Computed properties of Li2CdGeSe4 (I-42m)

Li2CdGeSe4 was modelled from Cu2CdGeSe4 (I-42m) by replacing Cu by Li.

Method
PBE: plane-wave DFT, gave the structure
HSE03: hybrid DFT, at the PBE geometry
SevenNet-l3i5+D3(BJ): machine-learned potential, relaxed for itself
r2SCAN: meta-GGA DFT, relaxed for itself

Computing times, on virtual CPUs of a shared Intel Xeon (Granite Rapids) server
Method | k-points | One run
PBE | 6×6×6 | 91 s on 1 CPU
r2SCAN | 6×6×6 | 57 s on 1 CPU
HSE03 | 3×3×3 | 4.6 min on 1 CPU
SevenNet-l3i5+D3(BJ) | n/a | under 1 s on 1 CPU
One run is the wall time to compute the 8-atom cell from scratch, at fixed geometry with those k-points, plus any analysis of its bands, orbitals and charges, which differs between methods.

Properties
Property | Method and value
Band gap (eV) | PBE gives 1.32, HSE03 gives 2.06, r2SCAN gives 1.88
Formation energy (eV/atom) | PBE gives −0.766, SevenNet-l3i5+D3(BJ) gives −0.750
Volume per atom (Å³) | PBE gives 25.20, SevenNet-l3i5+D3(BJ) gives 23.94, r2SCAN gives 24.53
Mean static permittivity | PBE gives 9.5
Bulk modulus (GPa) | PBE gives 33, SevenNet-l3i5+D3(BJ) gives 39
Harmonic-mean electron mass (m_e) | PBE gives 0.174
Mean electronic permittivity | PBE gives 6.33
Shear modulus (GPa) | PBE gives 14, SevenNet-l3i5+D3(BJ) gives 12
Debye temperature from elasticity (K) | PBE gives 210, SevenNet-l3i5+D3(BJ) gives 190

In PBE the gap is direct; the valence edge is mainly Se p.

Stability
At 0 K, PBE finds no imaginary vibration at the zone centre.

Structure
The crystal is tetragonal (I-42m). Its primitive cell in extended XYZ format, in Å:
8
Lattice="-2.9344 -2.9344 5.8534 2.9344 2.9344 5.8534 -2.9344 2.9344 -5.8534" pbc="T T T"
Li 0 2.934 2.927
Li -2.934 0 2.927
Ge 0 0 5.853
Se -1.599 1.599 1.481
Se 1.336 1.336 4.373
Se -1.336 -1.336 4.373
Se -1.336 1.336 7.334
Cd 0 0 0

Li has 4 Se at 2.54 Å; Cd has 4 Se at 2.70 Å; Ge has 4 Se at 2.40 Å.